Relaxed structures: AuSn

In AuSn, every Sn atom was replaced by Ga, In or Sb. Each began in the structure of AuSn, and the atoms and the lattice relaxed within its symmetry.

AuSn (P21/m), relaxed in rev-vdW-DF2 (VASP):
{"group": "P2_1/m", "cell": {"a": 4.342, "b": 3.757, "c": 5.609, "beta": 103.1}, "sites": [["Au", "2e", 0.1677, 0.25, 0.1962], ["Sn", "2e", 0.3142, 0.25, 0.7119]]}

AuSn (P21/m), relaxed in r2SCAN (our DFT code):
{"group": "P2_1/m", "cell": {"a": 4.309, "b": 3.793, "c": 5.562, "beta": 102.14}, "sites": [["Au", "2e", 0.178, 0.25, 0.203], ["Sn", "2e", 0.3064, 0.25, 0.7158]]}

AuGa (P21/m), relaxed in PBEsol (our DFT code):
{"group": "P2_1/m", "cell": {"a": 3.591, "b": 3.67, "c": 5.206, "beta": 92.39}, "sites": [["Au", "2e", 0.2283, 0.25, 0.1663], ["Ga", "2e", 0.2705, 0.25, 0.6621]]}

AuGa (P21/m), relaxed in rev-vdW-DF2 (VASP):
{"group": "P2_1/m", "cell": {"a": 3.7, "b": 3.706, "c": 5.264, "beta": 94.44}, "sites": [["Au", "2e", 0.2074, 0.25, 0.1778], ["Ga", "2e", 0.2912, 0.25, 0.6744]]}

AuGa (P21/m), relaxed in r2SCAN (our DFT code):
{"group": "P2_1/m", "cell": {"a": 3.694, "b": 3.691, "c": 5.213, "beta": 93.88}, "sites": [["Au", "2e", 0.2126, 0.25, 0.1767], ["Ga", "2e", 0.2881, 0.25, 0.672]]}

AuIn (P21/m), relaxed in rev-vdW-DF2 (VASP):
{"group": "P2_1/m", "cell": {"a": 3.706, "b": 4.285, "c": 5.662, "beta": 108.35}, "sites": [["Au", "2e", 0.0994, 0.75, 0.1817], ["In", "2e", 0.3508, 0.75, 0.7071]]}

AuSb (P21/m), relaxed in rev-vdW-DF2 (VASP):
{"group": "P2_1/m", "cell": {"a": 4.221, "b": 3.928, "c": 5.677, "beta": 106.07}, "sites": [["Au", "2e", 0.168, 0.25, 0.1998], ["Sb", "2e", 0.311, 0.25, 0.7185]]}

AuGa (P21/m), held on the lattice of AuSn, relaxed in PBEsol (our DFT code) (doubtful):
{"group": "P2_1/m", "cell": {"a": 4.33, "b": 3.67, "c": 5.572, "beta": 103.97}, "sites": [["Au", "2e", 0.1885, 0.25, 0.189], ["Ga", "2e", 0.3356, 0.25, 0.7004]]}

AuGa (P21/m), held on the lattice of AuSn, relaxed in rev-vdW-DF2 (VASP):
{"group": "P2_1/m", "cell": {"a": 4.34, "b": 3.758, "c": 5.613, "beta": 103.2}, "sites": [["Au", "2e", 0.1926, 0.25, 0.19], ["Ga", "2e", 0.3352, 0.25, 0.7028]]}

AuGa (P21/m), held on the lattice of AuSn, relaxed in r2SCAN (our DFT code):
{"group": "P2_1/m", "cell": {"a": 4.31, "b": 3.792, "c": 5.562, "beta": 102.12}, "sites": [["Au", "2e", 0.2022, 0.25, 0.1871], ["Ga", "2e", 0.3482, 0.25, 0.7005]]}
